Relaxed structures: PbO

Sheets with different numbers of (0001) layers were taken from layered PbO, stacked as in the bulk. Each sheet stands free in vacuum, and its atoms and in-plane lattice relaxed.

PbO (P63mc), relaxed in r2SCAN+rVV10:
{"group": "P6_3mc", "cell": {"a": 3.982, "c": 12.189}, "sites": [["O", "2a", 0, 0, 0.1782], ["O", "2b", "1/3", "2/3", 0.0438], ["Pb", "2a", 0, 0, 0.4939], ["Pb", "2b", "1/3", "2/3", 0.2277]]}

PbO (P63mc), relaxed in rVV10:
{"group": "P6_3mc", "cell": {"a": 4.08, "c": 12.086}, "sites": [["O", "2a", 0, 0, 0.1828], ["O", "2b", "1/3", "2/3", 0.0393], ["Pb", "2a", 0, 0, 0.4919], ["Pb", "2b", "1/3", "2/3", 0.2297]]}

A sheet of PbO (P63mc), 1 layer, unstable to distortion according to a learned potential, relaxed in r2SCAN+rVV10:
4
Lattice="3.9715 0 0 -1.9857 3.4394 0 0 0 15.8745" pbc="T T F"
Pb 0 2.293 6.506
O 0 0 7.131
O 0 2.293 8.74
Pb 0 0 9.365

A sheet of PbO (P63mc), 1 layer, unstable to distortion according to a learned potential, relaxed in rVV10:
4
Lattice="4.0656 0 0 -2.0328 3.5209 0 0 0 15.8745" pbc="T T F"
Pb 0 2.347 6.492
O 0 0 7.086
O 0 2.347 8.786
Pb 0 0 9.379

A sheet of PbO (P63mc), 2 layers, relaxed in r2SCAN+rVV10:
8
Lattice="3.976 0 0 -1.988 3.4433 0 0 0 21.9177" pbc="T T F"
Pb 0 2.296 6.461
O 0 0 7.076
O 0 2.296 8.705
Pb 0 0 9.316
Pb 1.988 1.148 12.595
O 0 0 13.218
O 1.988 1.148 14.834
Pb 0 0 15.453

A sheet of PbO (P63mc), 2 layers, relaxed in rVV10:
8
Lattice="4.0709 0 0 -2.0354 3.5255 0 0 0 21.9177" pbc="T T F"
Pb 0 2.35 6.472
O 0 0 7.051
O 0 2.35 8.776
Pb 0 0 9.352
Pb 2.035 1.175 12.557
O 0 0 13.151
O 2.035 1.175 14.857
Pb 0 0 15.443

A sheet of PbO (P63mc), 4 layers, relaxed in r2SCAN+rVV10:
16
Lattice="3.9787 0 0 -1.9893 3.4456 0 0 0 34.0041" pbc="T T F"
Pb 0 2.297 6.397
O 0 0 7.01
O 0 2.297 8.639
Pb 0 0 9.249
Pb 1.989 1.149 12.516
O 0 0 13.129
O 1.989 1.149 14.765
Pb 0 0 15.369
Pb 0 2.297 18.627
O 0 0 19.24
O 0 2.297 20.876
Pb 0 0 21.481
Pb 1.989 1.149 24.748
O 0 0 25.37
O 1.989 1.149 26.987
Pb 0 0 27.604

A sheet of PbO (P63mc), 4 layers, relaxed in rVV10:
16
Lattice="4.0758 0 0 -2.0379 3.5298 0 0 0 34.0041" pbc="T T F"
Pb 0 2.353 6.479
O 0 0 7.054
O 0 2.353 8.783
Pb 0 0 9.354
Pb 2.038 1.177 12.535
O 0 0 13.114
O 2.038 1.177 14.847
Pb 0 0 15.412
Pb 0 2.353 18.582
O 0 0 19.161
O 0 2.353 20.894
Pb 0 0 21.46
Pb 2.038 1.177 24.641
O 0 0 25.231
O 2.038 1.177 26.939
Pb 0 0 27.522
